Orthorhombic Eu3VB7 from first principles

The starting structure is that of Er3WB7 (Cmcm), with Er replaced by Eu, and W replaced by V.

VASP relaxed the atoms and the lattice in PBE+U, with PBE PAW potentials (B, V_pv, Eu), a 520 eV cutoff, Gaussian smearing of 0.1 eV, U = 6 eV on Eu f and 8×8×3 k-points along the computed cell's own vectors. The spins are collinear and spin–orbit coupling is left out, so no moment has an orbital part. An atom's moment is the part within a sphere round it, so the atoms' moments needn't add up to the cell's.

Computing times, on virtual CPUs of a shared Intel Xeon server
Method | k-points | Work | Runs | Total CPU time
PBE+U (VASP) | 8×8×3 | 1 cell of 22 atoms, relaxed | 4 | 67 h
A total includes any relaxation, mostly from another method's geometry, and further runs for band edges, spin states, other properties or references, whose cells and meshes can differ.

A machine-learned potential finds that the relaxed structure, once disturbed, distorts and gains about 27 meV per atom or more. The PBE+U formation energy is against the pure elements, each relaxed by the same method, and has no fitted corrections. In a test on known compounds, such values lay typically 0.05 eV per atom from measured enthalpies, and over 0.18 in one case of ten. It doesn't show whether the crystal is stable against other compounds.

The crystal is orthorhombic, Cmcm (No. 63), with a = 3.455 Å, b = 16.773 Å, c = 9.751 Å. These and the sites are of the conventional cell, and the computed one has 22 atoms.

Element | Site | Position | Spin moment in PBE+U (μB)
B | 8f | 0, 0.2717, 0.0297 | −0.02
B | 8f | 0, 0.3669, 0.1528 | −0.02
B | 8f | 0, 0.4730, 0.0997 | −0.02
B | 4c | 0, 0.5262, 1/4 | −0.04
V | 4c | 0, 0.0554, 3/4 | −0.04
Eu | 8f | 0, 0.1046, 0.0667 | 6.62
Eu | 4c | 0, 0.2451, 3/4 | 6.65

Net spin moment of the 22-atom cell: PBE+U gives 41.82 μB
Formation energy: PBE+U gives −0.093 eV/atom
Volume: PBE+U gives 12.84 Å³ per atom

In PBE+U the state given has parallel spins, and no gap or one of under 0.1 eV. Its spins started with sizes of 2.5 μB on V and 7 μB on Eu. The crystal was relaxed from a start with the spin of Eu opposed to those of the 3d metals. No other order was tried, so the true one is left open. The relaxation kept the symmetry of the atoms and their starting spins. Any distortions of under 0.02 Å were then averaged out.